Relaxed structures: Ca3NBi

The amount of Sn in Ca3NBi was varied, by putting it in place of one Bi atom in cells of 35 and 20 atoms. In each cell the atoms and the lattice relaxed.

Ca3NBi (Pm-3m), relaxed in PBE+D3(BJ) (Quantum ESPRESSO):
{"group": "Pm-3m", "cell": {"a": 4.839}, "sites": [["Bi", "1a", 0, 0, 0], ["Ca", "3c", 0, 0.5, 0.5], ["N", "1b", 0.5, 0.5, 0.5]]}

Sn substituting for Bi in Ca3NBi (Pm-3m), 14.3% Sn, relaxed in PBEsol (GPAW):
{"group": "R-3", "cell": {"a": 18.156, "c": 8.392}, "sites": [["Bi", "18f", 0.0478, 0.8092, 0.6655], ["Ca", "9e", 0, 0.5, 0], ["Ca", "18f", 0.0235, 0.9054, 0.3309], ["Ca", "18f", 0.0236, 0.4049, 0.3342], ["Ca", "18f", 0.0706, 0.2122, 0.0004], ["N", "3b", 0, 0, 0.5], ["N", "18f", 0.0478, 0.8091, 0.1668], ["Sn", "3a", 0, 0, 0]]}

Sn substituting for Bi in Ca3NBi (Pm-3m), 14.3% Sn, relaxed in LDA (CP2K):
{"group": "R-3", "cell": {"a": 17.967, "c": 8.304}, "sites": [["Bi", "18f", 0.0479, 0.8092, 0.6655], ["Ca", "9e", 0, 0.5, 0], ["Ca", "18f", 0.0235, 0.9054, 0.331], ["Ca", "18f", 0.0236, 0.4049, 0.3341], ["Ca", "18f", 0.0706, 0.2122, 0.0004], ["N", "3b", 0, 0, 0.5], ["N", "18f", 0.0478, 0.8091, 0.1668], ["Sn", "3a", 0, 0, 0]]}

Sn substituting for Bi in Ca3NBi (Pm-3m), 25% Sn, relaxed in PBEsol (GPAW):
{"group": "Im-3m", "cell": {"a": 9.699}, "sites": [["Bi", "6b", 0, 0, 0.5], ["Ca", "24h", 0, 0.2485, 0.2485], ["N", "8c", 0.25, 0.25, 0.25], ["Sn", "2a", 0, 0, 0]]}

Sn substituting for Bi in Ca3NBi (Pm-3m), 25% Sn, relaxed in PBE+D3(BJ) (Quantum ESPRESSO):
{"group": "Im-3m", "cell": {"a": 9.674}, "sites": [["Bi", "6b", 0, 0, 0.5], ["Ca", "24h", 0, 0.2485, 0.2485], ["N", "8c", 0.25, 0.25, 0.25], ["Sn", "2a", 0, 0, 0]]}

Sn substituting for Bi in Ca3NBi (Pm-3m), 25% Sn, relaxed in LDA (CP2K):
{"group": "Im-3m", "cell": {"a": 9.6}, "sites": [["Bi", "6b", 0, 0, 0.5], ["Ca", "24h", 0, 0.2486, 0.2486], ["N", "8c", 0.25, 0.25, 0.25], ["Sn", "2a", 0, 0, 0]]}
